Crystal record: Ta2VCo2Cu (C2/m)

This crystal was modelled from Ta2VFe3 (R-3m) by replacing 66.7% of the Fe by Co in an ordered pattern, then replacing Fe by Cu.

We optimised the atoms and lattice with plane-wave r2SCAN in our DFT code, keeping the symmetry. We then ran PBEsol+SOC (VASP) on the result. For comparison we relaxed it with the hybrid HSE06 (our DFT code) and PBEsol (our DFT code).

Computing times, on virtual CPUs of a shared AMD EPYC server
Method | k-points | One run
r2SCAN (our DFT code) | 9×9×9 | 96 s on 1 CPU
PBEsol (our DFT code) | 9×9×9 | 60 s on 1 CPU
PBEsol+SOC (VASP) | 9×9×9 | not given
r2SCAN+rVV10 (our DFT code) | 9×9×9 | 59 s on 1 CPU
TASK (VASP) | 9×9×9 | not given
HSE06 (our DFT code) | 7×7×7 | 54 s on 4 CPUs
HSEsol (our DFT code) | 7×7×7 | 49 s on 4 CPUs
One run is the wall time to compute the 6-atom cell from scratch, at fixed geometry with those k-points, plus any analysis of its bands, orbitals and charges, which differs between methods.

The properties listed below are for a state with no moment on Co. HSE06 tends to make a metal's bands too wide and its moments too large, so a GGA is often nearer to measurement. The density of states is a broadened average over interpolated bands, and can be 20% or more from the value at the Fermi level itself.

Property | r2SCAN | HSE06 | PBEsol | PBEsol+SOC
Formation energy (eV/atom) | −0.061 | 0.150 | −0.155 | n/a
Volume per atom (Å³) | 13.21 | 13.17 | 13.03 | n/a
Bulk modulus (GPa) | n/a | 237 | 241 | n/a
Density of states at E_F (states/eV per atom) | 1.05 | 0.64 | 1.12 | 1.14
Shear modulus (GPa) | n/a | 102 | 113 | n/a
Debye temperature from elasticity (K) | n/a | 403 | 422 | n/a
Highest phonon at Γ (cm⁻¹) | 367 | 355 | 374 | n/a

It has no band gap in r2SCAN, and the states at the Fermi level are mainly Co d and Ta d. It has none in HSE06 or HSEsol either.

At 0 K, r2SCAN finds no imaginary vibration at the zone centre.

{"space_group": "C2/m (No. 12)", "abc_angstrom": [8.106, 4.879, 4.857], "angles": [90, 124.41, 90], "sites": [["V", "2a", 0, 0, 0], ["Co", "4e", 0.25, 0.25, 0], ["Cu", "2c", 0, 0, 0.5], ["Ta", "4i", 0.6244, 0, 0.3694]]}